Crystal record: RbCr11O17 (R3m)

The starting structure is that of KAl11O17 (R3m), with Al replaced by Cr, and K replaced by Rb.

VASP relaxed the atoms and the lattice in PBE+U, with PBE PAW potentials (O, Cr_pv, Rb_sv), a 520 eV cutoff, Gaussian smearing of 0.05 eV, U = 3.7 eV on Cr d and 5×5×5 k-points along the computed cell's own vectors. r2SCAN was run once at that geometry, with no U, from the same starting spins. Its potential for Cr has the 3p shell in the core. The spins are collinear and spin–orbit coupling is left out, so no moment has an orbital part. An atom's moment is the part within a sphere round it, so the atoms' moments needn't add up to the cell's. In a test, such moments on V to Ni lay typically 0.2 to 0.4 μB from measured ordered moments. In a test, a search of spin orders like the one below ended with antiparallel spins for three in four known antiferromagnets, and with parallel ones for seven in eight ferromagnets.

Computing times, on virtual CPUs of a shared server
Method | k-points | Work | Runs | Total CPU time
PBE+U (VASP) | 5×5×5 | 1 cell of 29 atoms, relaxed | 10 | 26 h
r2SCAN (VASP) | 5×5×5 | 1 cell of 29 atoms, fixed geometry | 1 | 3 h
A total includes any relaxation, mostly from another method's geometry, and further runs for band edges, spin states, other properties or references, whose cells and meshes can differ.

A machine-learned potential finds that the relaxed structure, once disturbed, distorts and gains about 7 meV per atom or more. The PBE+U formation energy is against the pure elements, each relaxed by the same method but with no U on Cr. It includes the fitted corrections of Wang et al. (2021) that the Materials Project uses: −0.687 eV for each O and −1.999 eV for each Cr. In a test on known compounds, such values lay typically 0.05 eV per atom from measured enthalpies, and over 0.18 in one case of ten. It doesn't show whether the crystal is stable against other compounds.

The crystal is trigonal, R3m (No. 160, hexagonal axes), with a = 5.982 Å, c = 36.612 Å. These and the sites are of the conventional cell, and the computed one has 29 atoms.

Element | Site | Position | Spin moment in PBE+U (μB) | Spin moment in r2SCAN (μB)
O | 3a | 0, 0, 0.2941 | −0.02 | 0.02
O | 3a | 0, 0, 0.0948 | −0.04 | 0.00
O | 9b | 0.5185, 0.0369, 0.2982 | −0.06 | −0.03
O | 9b | 0.1552, 0.3105, 0.0347 | −0.07 | −0.04
O | 9b | 0.5035, 0.0069, 0.0973 | −0.06 | −0.03
O | 9b | 0.1679, 0.3358, 0.2363 | −0.07 | −0.03
O | 3a | 0, 0, 0.5021 | −0.12 | −0.08
O | 3a | 0, 0, 0.7059 | −0.04 | −0.02
O | 3a | 0, 0, 0.9044 | −0.05 | −0.01
Cr | 9b | 0.3367, 0.1683, 0.2643 | 3.00 | 2.95
Cr | 3a | 0, 0, 0.9990 | 3.01 | 2.95
Cr | 3a | 0, 0, 0.4496 | 2.85 | 2.75
Cr | 3a | 0, 0, 0.3496 | 3.15 | 3.20
Cr | 3a | 0, 0, 0.5507 | 2.38 | 2.31
Cr | 3a | 0, 0, 0.6514 | 3.58 | 3.50
Cr | 9b | 0.3320, 0.1660, 0.0688 | 3.00 | 2.94
Rb | 3a | 0, 0, 0.8290 | 0.00 | 0.00

Property | Method and value
Net spin moment of the 29-atom cell | PBE+U gives 33.00 μB, r2SCAN gives 33.00 μB
Formation energy | PBE+U gives −2.187 eV/atom
Volume | PBE+U gives 13.04 Å³ per atom

In PBE+U the state given has parallel spins, and a gap at the computed k-points. Its spins started with sizes of 4 μB on Cr. The crystal was first relaxed from a start with parallel spins, and two other patterns of signs were then tried at that geometry. The first state is the one given. The nearest other had antiparallel spins that don't cancel, with a net moment of 5.00 μB for this cell, and lay 83 meV per atom of Cr above it. An order that wasn't tried may lie lower. The relaxation kept the symmetry of the atoms and their starting spins. Any distortions of under 0.02 Å were then averaged out.